Crystal record: Ga2HgSn (Cm)

This crystal was modelled from In3Sn (C2/m) by replacing In by Pb, then replacing 33.3% of the Pb by Hg in an ordered pattern, then replacing Pb by Ga.

We optimised the atoms and lattice with plane-wave PBEsol, keeping the symmetry. For comparison we relaxed it with r2SCAN.

Computing times, on virtual CPUs of a shared Intel Xeon (Granite Rapids) server
Method | k-points | One run
PBEsol | 12×12×3 | 78 s on 1 CPU
r2SCAN | 12×12×3 | 83 s on 1 CPU
One run is the wall time to compute the 4-atom cell from scratch, at fixed geometry with those k-points, plus any analysis of its bands, orbitals and charges, which differs between methods.

The cell's proportions changed by 47% as it relaxed. The density of states is a broadened average over interpolated bands, and can be 20% or more from the value at the Fermi level itself. The Fermi velocity is from interpolated bands, which at times puts it 10 to 20% too low.

The crystal is monoclinic (Cm). Its primitive cell in POSCAR format:
Ga2HgSn
1.0
3.0212 -1.841 -0.0563
3.0212 1.841 -0.0563
-3.5204 0 7.9267
Hg Ga Sn
1 2 1
Direct
0.4843 0.4843 0.7277
0.9942 0.9942 0.4885
0.5152 0.5152 0.2719
0.0063 0.0063 0.0119

In PBEsol it is unstable against its elements.

Property | Method and value
Formation energy (eV/atom) | PBEsol gives 0.030, r2SCAN gives 0.136
Volume per atom (Å³) | PBEsol gives 21.86, r2SCAN gives 22.51
Density of states at E_F (states/eV per atom) | PBEsol gives 0.42, r2SCAN gives 0.41
Mean Fermi velocity (10⁵ m/s) | PBEsol gives 11.4, r2SCAN gives 11.6

It has no band gap in PBEsol. With 16×16×5 k-points in place of 12×12×3, PBEsol gives a mean Fermi velocity of 12.5 × 10⁵ m/s. The machine-learned potential MACE-MPA-0 has no result, as it relaxes the crystal to another structure.